Computed properties of Nb2S5 (Pmma)

Nb2S5 was modelled from Ta2O5 (Pmma) by replacing Ta by Nb, then replacing O by S.

Method
The geometry is from r2SCAN (VASP, 520 eV cutoff) under symmetry constraints. Single-point runs followed with HLE17 (VASP). Values from PBEsol (VASP) and the machine-learned potential MACE-MPA-0 follow a separate relaxation.

Computing times, on virtual CPUs of a shared AMD EPYC server
Method | k-points | One run
r2SCAN (VASP) | 4×7×4 | 4.1 min on 6 CPUs
PBEsol (VASP) | 4×7×4 | 2.9 min on 4 CPUs
HLE17 (VASP) | 4×7×4 | 7.6 min on 4 CPUs
HSE06 (VASP) | 2×4×3 | 22 min on 16 CPUs
MACE-MPA-0 | n/a | under 1 s on 1 CPU
One run is the wall time to compute the 14-atom cell from scratch, at fixed geometry with those k-points, plus any analysis of its bands, orbitals and charges, which differs between methods.

A machine-learned potential finds that this structure, once disturbed, distorts and gains at least 175 meV per atom. The formation energy's elemental references include the S8 molecule. HLE17 is the meta-GGA TPSS with its exchange raised by a quarter and its correlation halved, for band gaps. The density of states is a broadened average over interpolated bands, and can be 20% or more from the value at the Fermi level itself.

Structure
The crystal is orthorhombic (Pmma). Its primitive cell in POSCAR format:
Nb2S5
1.0
-8.8111 0 0
0 -4.7337 0
0 0 7.5793
S Nb
10 4
Direct
0 0.5 0
0.5 0.5 0
0.25 0 0.1144
0.75 0 0.8856
0.25 0.5 0.4319
0.75 0.5 0.5681
0.0526 0 0.6812
0.9474 0 0.3188
0.4474 0 0.6812
0.5526 0 0.3188
0 0 0
0.5 0 0
0.25 0 0.4408
0.75 0 0.5592

Properties
Property | r2SCAN | PBEsol | MACE-MPA-0 | HLE17
Formation energy (eV/atom) | −0.706 | −0.596 | −0.538 | n/a
Volume per atom (Å³) | 22.58 | 22.01 | 22.81 | n/a
Density of states within 0.4 eV of E_F (states/eV per atom) | 0.46 | 0.56 | n/a | 0.56

It has no band gap in r2SCAN, and the states at the Fermi level are mainly S p and Nb d.

Stability
At 0 K, MACE-MPA-0 finds it unstable, with imaginary vibration at the zone centre (down to 124i cm⁻¹).